Tetragonal VCu2Pd from first principles

VCu2Pd was modelled from VAu3 (P4/mmm) by replacing Au by Cu, then replacing 33.3% of the Cu by Pd in an ordered pattern.

r2SCAN: meta-GGA DFT, gave the structure
PBEsol: plane-wave DFT, relaxed for itself
SevenNet-0: machine-learned potential, relaxed for itself

Computing times, on virtual CPUs of a shared Intel Xeon server
Method | k-points | One run
r2SCAN | 11×11×11 | 2.5 min on 1 CPU
PBEsol | 11×11×11 | 2.4 min on 1 CPU
r2SCAN+SOC | 11×11×11 | 3.4 min on 2 CPUs
SevenNet-0 | n/a | under 1 s on 1 CPU
One run is the wall time to compute the 8-atom cell from scratch, at fixed geometry with those k-points, plus any analysis of its bands, orbitals and charges, which differs between methods.

The density of states is a broadened average over interpolated bands, and can be 20% or more from the value at the Fermi level itself.

data_VCu2Pd
_symmetry_space_group_name_H-M 'I4/mmm'
_symmetry_Int_Tables_number 139
_cell_length_a 3.665
_cell_length_b 3.665
_cell_length_c 15.17
_cell_angle_alpha 90
_cell_angle_beta 90
_cell_angle_gamma 90
loop_
_atom_site_label
_atom_site_fract_x
_atom_site_fract_y
_atom_site_fract_z
V1 0 0.5 0
Cu1 0 0.5 0.25
Pd1 0 0 0.127
Cu2 0 0 0.3706

Formation energy (eV/atom): r2SCAN gives −0.081, PBEsol gives −0.090, SevenNet-0 gives −0.070
Volume per atom (Å³): r2SCAN gives 12.74, PBEsol gives 12.53, SevenNet-0 gives 12.95
Bulk modulus (GPa): PBEsol gives 191, SevenNet-0 gives 137
Density of states within 0.4 eV of E_F (states/eV per atom): r2SCAN gives 0.67, PBEsol gives 0.69
Shear modulus (GPa): PBEsol gives 70, SevenNet-0 gives 36
Debye temperature from elasticity (K): PBEsol gives 393, SevenNet-0 gives 285

It has no band gap in r2SCAN.

At 0 K, r2SCAN finds no imaginary vibration at the zone centre. Its r2SCAN energy of mixing from VCu3 and VPd3 in the P4/mmm structure is −51 meV/atom.